Relaxed structures: CdHgSeTe

In CdHgSeTe, one Cd atom in 6 (next to 1 Se and 3 Te) was replaced by Al, In or Tl. All runs used one cell of 24 atoms, in which the atoms and the lattice relaxed.

Al substituting for Cd (next to 1 Se and 3 Te) in CdHgSeTe (P2), 1 in 6, relaxed in r2SCAN:
24
Lattice="-0.1104 8.7279 -0.0467 -7.585 -4.2656 -0.0443 0.1388 -4.4189 10.2143" pbc="T T T"
Te -3.797 0.166 0.1
Se -0.074 2.158 0.052
Cd -2.354 2.88 1.487
Cd -1.982 -1.327 1.553
Hg -6.092 -3.446 1.719
Hg -6.181 0.923 1.948
Te -1.561 5.24 3.202
Se -5.507 -1.278 3.427
Se -5.628 3.316 3.362
Te -1.704 0.946 3.487
Hg -3.766 -3.485 4.827
Cd -0.028 -1.472 4.975
Cd -7.532 -1.545 5.092
Hg -3.745 0.386 5.219
Se -2.027 3.248 6.687
Se -1.823 -1.23 6.849
Te -5.921 0.923 6.813
Te -5.687 -3.228 6.9
Hg -1.379 1.017 8.136
Hg -1.395 -3.605 8.469
Al -5.669 -1.16 8.561
Cd -5.473 -5.585 8.659
Se -7.422 -2.081 9.983
Te -3.821 0.032 10.016

Al substituting for Cd (next to 1 Se and 3 Te) in CdHgSeTe (P2), 1 in 6, relaxed in PBEsol:
24
Lattice="-0.0793 8.6095 -0.0347 -7.4611 -4.2331 -0.0158 0.0772 -4.3461 10.0492" pbc="T T T"
Te -3.733 0.221 0.116
Se -0.076 2.185 0.06
Cd -2.381 2.843 1.496
Cd -1.965 -1.297 1.57
Hg -6.047 -3.442 1.704
Hg -6.061 0.886 1.935
Te -1.485 5.144 3.179
Se -5.457 3.252 3.316
Se -5.382 -1.281 3.397
Te -1.646 0.94 3.45
Hg -3.682 -3.511 4.844
Cd -0.018 -1.44 4.885
Cd -7.434 -1.482 5.036
Hg -3.689 0.237 5.142
Se -2.066 3.219 6.595
Se -1.854 -1.239 6.727
Te -5.874 0.928 6.676
Te -5.698 -3.212 6.794
Hg -1.406 0.996 8.028
Hg -1.369 -3.567 8.353
Al -5.629 -1.133 8.437
Cd -5.396 -5.539 8.533
Te -3.787 0.124 9.844
Se -7.345 -2.077 9.902

In substituting for Cd (next to 1 Se and 3 Te) in CdHgSeTe (P2), 1 in 6, relaxed in r2SCAN:
24
Lattice="-0.0141 8.6401 0.0367 -7.6916 -4.3083 -0.0595 0.0574 -4.2791 10.2155" pbc="T T T"
Te -3.768 4.796 0.114
Cd -2.302 -1.449 1.493
Cd -2.164 3.03 1.588
Hg -6.333 -3.489 1.762
Hg -6.292 0.859 1.77
Se -5.733 -1.155 3.302
Se -5.731 3.149 3.314
Te -1.75 0.905 3.411
Te -1.64 5.275 3.57
Cd -7.631 -5.754 5.121
Hg -3.836 -3.658 5.05
Hg -3.849 0.691 5.095
Cd -0.044 2.853 5.061
Te -6.032 -3.449 6.606
Te -5.932 0.901 6.805
Se -1.96 -1.146 6.901
Se -1.937 3.166 6.882
Hg -1.35 -3.472 8.399
Hg -1.374 0.888 8.415
Cd -5.451 -5.629 8.614
In -5.202 -1.473 8.705
Te -3.828 -3.923 10.137
Se -7.615 -2.078 10.157
Se 0.046 -2.126 10.22

In substituting for Cd (next to 1 Se and 3 Te) in CdHgSeTe (P2), 1 in 6, relaxed in PBEsol:
24
Lattice="-0.0314 8.5199 0.0393 -7.4891 -4.2328 -0.0298 0.0244 -4.216 10.0602" pbc="T T T"
Te -3.697 4.823 0.152
Cd -2.118 -1.383 1.489
Cd -2.167 2.958 1.564
Hg -6.142 0.836 1.746
Hg -6.165 -3.453 1.751
Se -5.561 -1.147 3.303
Se -5.575 3.089 3.322
Te -1.647 0.883 3.401
Te -1.598 5.175 3.53
Hg -3.814 -3.721 4.952
Hg -3.832 0.573 4.967
Cd -0.079 2.88 5.036
Cd -0.047 -1.387 5.106
Te -5.983 -3.407 6.557
Te -5.892 0.909 6.708
Se -2.109 -1.123 6.849
Se -2.039 3.136 6.789
Hg -1.309 -3.435 8.288
Hg -1.378 0.897 8.31
Cd -5.251 -5.544 8.494
In -4.906 -1.401 8.459
Se -7.466 -6.27 10.033
Se -7.395 -1.968 9.998
Te -3.728 -3.801 10.054

Tl substituting for Cd (next to 1 Se and 3 Te) in CdHgSeTe (P2), 1 in 6, relaxed in r2SCAN:
24
Lattice="0.0044 8.7183 0.0075 -7.733 -4.363 -0.0544 0.0616 -4.3503 10.2386" pbc="T T T"
Te -3.888 0.234 -0.025
Se -7.717 2.195 -0.036
Te -3.716 4.86 0.215
Cd -2.216 -1.488 1.505
Cd -2.106 3.053 1.603
Hg -6.372 -3.575 1.723
Hg -6.387 0.785 1.726
Se -5.821 -1.184 3.302
Se -5.812 3.149 3.269
Te -1.751 0.909 3.404
Te -1.678 5.339 3.616
Hg -3.942 -3.732 5.02
Hg -3.92 0.808 4.984
Cd -0.038 2.882 5.098
Cd -7.691 -5.842 5.162
Te -6.131 -3.575 6.58
Te -5.955 0.948 6.732
Se -1.926 3.172 6.905
Se -1.978 -1.146 6.962
Hg -1.361 -3.526 8.418
Hg -1.331 0.861 8.474
Cd -5.447 -5.719 8.608
Tl -4.956 -1.522 8.592
Se -7.664 -6.557 10.165

Tl substituting for Cd (next to 1 Se and 3 Te) in CdHgSeTe (P2), 1 in 6, relaxed in PBEsol:
24
Lattice="-0.0067 8.5871 0.0071 -7.5654 -4.2875 -0.0258 0.0294 -4.2852 10.0691" pbc="T T T"
Te -3.783 0.299 0.005
Te -3.665 4.876 0.2
Cd -2.136 -1.433 1.519
Cd -2.144 2.991 1.569
Hg -6.226 -3.497 1.726
Hg -6.217 0.799 1.727
Se -5.634 -1.173 3.289
Se -5.63 3.099 3.252
Te -1.671 0.882 3.365
Te -1.618 5.217 3.551
Hg -3.851 0.648 4.933
Hg -3.862 -3.777 4.974
Cd -0.044 2.875 5.026
Cd 0.009 -1.444 5.106
Te -6.071 -3.523 6.512
Te -5.919 0.925 6.645
Se -2.046 -1.133 6.817
Se -1.992 3.121 6.769
Hg -1.37 -3.464 8.276
Hg -1.361 0.863 8.324
Tl -4.88 -1.47 8.447
Cd -5.343 -5.623 8.493
Se -7.504 -2.069 10.045
Se 0.021 -2.111 10.052
